Relaxed structures: Mg3Zn4O7

One point defect at a time was put into Mg3Zn4O7: O vacancy (site 2 of 4); Mg vacancy (site 2 of 2); O interstitial. The perfect cell has 28 atoms. Its lattice was held, and the atoms relaxed.

A neutral O vacancy (site 2 of 4) in Mg3Zn4O7 (C2), 28-atom cell, relaxed in r2SCAN:
27
Lattice="-5.0686 -2.2812 0.0183 -4.0292 2.2812 -7.1322 5.0686 -6.8435 -0.0183" pbc="T T T"
O -0.53 -4.771 -6.613
O -5.523 -2.416 -6.595
Zn -2.001 -1.274 -6.111
Zn -2 -5.973 -5.932
O -3.566 -4.758 -5.608
O -3.513 -0.1 -5.575
Mg -0.021 -3.621 -5.098
Mg -4.979 -1.301 -5.082
O -1.511 -2.443 -4.587
Zn 2.189 -5.686 -4.136
Zn -3.033 -3.609 -4.077
O 0.481 -4.775 -3.582
O -4.535 -2.414 -3.546
Zn -1.087 -5.99 -3.223
Zn -1.005 -1.287 -3.062
O -2.52 -0.105 -2.589
O -2.533 -4.759 -2.546
Mg 1.004 -3.626 -2.058
Mg -4.013 -1.271 -2.02
O -0.508 -6.999 -1.569
O -0.486 -2.44 -1.531
Zn 3.041 -5.866 -1.018
Zn -2.031 -3.578 -1.029
O 1.506 -4.718 -0.499
O -3.546 -2.415 -0.464
Mg -0.005 -5.885 -0.014
Mg -0.008 -1.287 -0.002

A neutral O vacancy (site 2 of 4) in Mg3Zn4O7 (C2), 28-atom cell, relaxed in PBEsol:
27
Lattice="-5.063 -2.283 0.0238 -4.0171 2.283 -7.1355 5.063 -6.8491 -0.0238" pbc="T T T"
O -0.53 -4.775 -6.623
O -5.516 -2.416 -6.598
Zn -1.994 -1.273 -6.113
Zn -1.992 -5.977 -5.937
O -3.553 -4.766 -5.606
O -3.5 -0.099 -5.571
Mg -0.021 -3.626 -5.102
Mg -4.98 -1.297 -5.077
O -1.511 -2.439 -4.588
Zn 2.191 -5.691 -4.143
Zn -3.026 -3.612 -4.08
O 0.484 -4.79 -3.587
O -4.525 -2.423 -3.544
Zn -1.084 -5.996 -3.227
Zn -1 -1.287 -3.063
O -2.52 -4.759 -2.551
O -2.508 -0.098 -2.592
Mg 1.01 -3.63 -2.064
Mg -4.001 -1.273 -2.019
O -0.508 -7.006 -1.576
O -0.486 -2.444 -1.536
Zn 3.041 -5.869 -1.023
Zn -2.027 -3.581 -1.028
O 1.511 -4.721 -0.497
O -3.535 -2.417 -0.456
Mg -0.006 -5.889 -0.013
Mg -0.008 -1.29 -0.002

A neutral Mg vacancy (site 2 of 2) in Mg3Zn4O7 (C2), 28-atom cell, spin-polarized, relaxed in r2SCAN:
27
Lattice="-5.0686 -2.2812 0.0183 -4.0292 2.2812 -7.1322 5.0686 -6.8435 -0.0183" pbc="T T T"
Mg -4.017 -3.601 -7.131
O -0.656 -4.595 -6.574
O -5.535 -2.458 -6.637
Zn -2.009 -5.86 -6.109
Zn -2.003 -1.298 -6.138
O -3.551 -4.728 -5.587
O -3.46 -0.284 -5.445
Mg 0.041 -3.609 -5.071
Mg -5.081 -1.301 -5.121
O -1.501 -6.994 -4.579
O -1.494 -2.442 -4.592
Zn -3.031 -3.574 -4.076
Zn -3.025 0.98 -4.091
O 0.548 -4.731 -3.553
O -4.578 -2.443 -3.581
Zn -0.993 -5.853 -3.051
Zn -1.015 -1.297 -3.041
O -2.529 -4.719 -2.547
O -2.541 -0.162 -2.538
Mg -4.079 -1.321 -2.056
Mg 1.045 -3.584 -2.031
O -0.555 -2.553 -1.697
O -0.494 -7.011 -1.527
Zn 3.055 -5.874 -1.032
Zn -2.013 -3.574 -1.008
O 1.515 -4.725 -0.519
O -3.385 -2.329 -0.536

A neutral Mg vacancy (site 2 of 2) in Mg3Zn4O7 (C2), 28-atom cell, spin-polarized, relaxed in PBEsol:
27
Lattice="-5.063 -2.283 0.0238 -4.0171 2.283 -7.1355 5.063 -6.8491 -0.0238" pbc="T T T"
Mg -4.003 -3.603 -7.135
O -0.657 -4.602 -6.582
O -5.526 -2.456 -6.645
Zn -2.006 -5.872 -6.128
Zn -1.997 -1.289 -6.138
O -3.538 -4.734 -5.586
O -3.448 -0.28 -5.443
Mg 0.044 -3.619 -5.074
Mg -5.071 -1.296 -5.122
O -1.502 -6.989 -4.58
O -1.493 -2.441 -4.597
Zn -3.023 -3.576 -4.082
Zn -3.012 0.975 -4.094
O 0.556 -4.745 -3.552
O -4.571 -2.454 -3.583
Zn -0.987 -5.858 -3.052
Zn -1.012 -1.301 -3.045
O -2.514 -4.714 -2.552
O -2.526 -0.157 -2.535
Mg 1.056 -3.584 -2.033
Mg -4.066 -1.334 -2.047
O -0.555 -2.56 -1.709
O -0.495 -7.019 -1.532
Zn 3.055 -5.879 -1.03
Zn -2.016 -3.564 -1.005
O 1.522 -4.724 -0.514
O -3.391 -2.343 -0.525

A neutral O interstitial in Mg3Zn4O7 (C2), 28-atom cell, relaxed in r2SCAN:
29
Lattice="-5.0686 -2.2812 0.0183 -4.0292 2.2812 -7.1322 5.0686 -6.8435 -0.0183" pbc="T T T"
Mg -3.943 -3.583 -7.129
Mg -4.288 0.878 -7.125
O -0.538 -4.616 -6.585
O -5.481 -2.488 -6.619
Zn -2.001 -1.277 -6.15
Zn -2.034 -5.687 -5.933
O -3.565 -0.186 -5.653
O -3.573 -4.587 -5.513
Mg 0.018 -3.498 -5.088
Mg -5.033 -1.353 -5.092
O -1.447 -7.018 -4.657
O -1.489 -2.358 -4.576
Zn -2.994 0.983 -4.173
Zn -3.001 -3.472 -4.007
O 0.588 -4.692 -3.65
O -4.522 -2.358 -3.504
Zn -0.873 -5.899 -3.148
Zn -0.965 -1.251 -3.033
O -2.412 -4.776 -2.656
O -2.471 -0.053 -2.594
Mg 1.171 -3.615 -2.125
Mg -3.964 -1.216 -2.026
O -0.431 -6.925 -1.554
O -0.308 -2.471 -1.623
Zn -1.691 -3.828 -1.153
Zn 3.126 -5.802 -1.057
O -2.73 -2.247 -0.834
O 1.561 -4.701 -0.55
O -4.093 -2.174 -0.211

A neutral O interstitial in Mg3Zn4O7 (C2), 28-atom cell, relaxed in PBEsol:
29
Lattice="-5.063 -2.283 0.0238 -4.0171 2.283 -7.1355 5.063 -6.8491 -0.0238" pbc="T T T"
Mg -3.931 -3.591 -7.132
O -0.535 -4.617 -6.595
O -5.473 -2.494 -6.623
Zn -1.995 -1.279 -6.156
Zn -2.027 -5.682 -5.923
O -3.552 -0.186 -5.657
O -3.566 -4.589 -5.506
Mg 0.017 -3.501 -5.09
Mg -5.025 -1.356 -5.093
O -1.444 -7.019 -4.656
O -1.491 -2.354 -4.579
Zn -2.986 0.982 -4.178
Zn -2.994 -3.472 -4.004
O 0.591 -4.705 -3.656
O -4.518 -2.366 -3.502
Zn -0.867 -5.905 -3.146
Zn -0.964 -1.253 -3.037
O -2.401 -4.776 -2.66
O -2.462 -0.049 -2.598
Mg 1.177 -3.623 -2.131
Mg -3.955 -1.217 -2.028
O -0.434 -6.936 -1.557
O -0.307 -2.475 -1.632
Zn -1.685 -3.833 -1.152
Zn 3.122 -5.81 -1.064
O -2.715 -2.248 -0.836
O 1.563 -4.707 -0.55
O -4.069 -2.169 -0.196
Mg -0.26 -1.401 0
